Computed properties of Ir3CuAl12 (Pmm2)

The starting structure is that of IrAl3 (P6_3/mmc), with 1/4 of the Ir replaced by Cu in one ordered arrangement.

How was it computed?
The geometry is from r2SCAN (VASP, 500 eV cutoff) under symmetry constraints. Single-point runs followed with LDA (Quantum ESPRESSO). Values from PBE (VASP) and the machine-learned potential PET-OMat-S follow a separate relaxation.

Computing times, on virtual CPUs of a shared server
Method | k-points | One run
r2SCAN (VASP) | 8×5×5 | not given
r2SCAN (GPAW) | 8×5×5 | 4 min on 8 CPUs
PBE (VASP) | 8×5×5 | not given
LDA (Quantum ESPRESSO) | 8×5×5 | not given
r2SCAN+rVV10 (VASP) | 8×5×5 | not given
PET-OMat-S | n/a | under 1 s on 1 CPU
One run is the wall time to compute the 16-atom cell from scratch, at fixed geometry with those k-points, plus any analysis of its bands, orbitals and charges, which differs between methods.

A machine-learned potential finds that this structure, once disturbed, distorts and gains at least 48 meV per atom. The density of states is a broadened average over interpolated bands, and can be 20% or more from the value at the Fermi level itself. The k-mesh alone can make changes of about 3% in the density of states, so its trend here is hardly resolved.

Where are the atoms?
The crystal is orthorhombic, Pmm2 (No. 25), with a = 4.391 Å, b = 7.699 Å, c = 7.199 Å. Its sites are Al 1a (0, 0, 0.999), 1b (0, 1/2, 0.991), 2h (1/2, 0.326, 0.825), 2h (1/2, 0.171, 0.173), 1c (1/2, 0, 0.516), 1d (1/2, 1/2, 0.493), 2g (0, 0.330, 0.329), 2g (0, 0.174, 0.672); Cu 1c (1/2, 0, 0.850); Ir 1d (1/2, 1/2, 0.152), 1a (0, 0, 0.347), 1b (0, 1/2, 0.652).

What does the calculation predict?
Formation energy (eV/atom): r2SCAN gives −0.542, PBE gives −0.476, PET-OMat-S gives −0.482
Volume per atom (Å³): r2SCAN gives 15.21, PBE gives 15.59, PET-OMat-S gives 15.63
Density of states within 0.4 eV of E_F (states/eV per atom): r2SCAN gives 0.22, PBE gives 0.26, LDA gives 0.27

It has no band gap in r2SCAN.

What is known of its stability?
At 0 K, PET-OMat-S finds it unstable, with imaginary vibration at the zone centre (down to 57i cm⁻¹).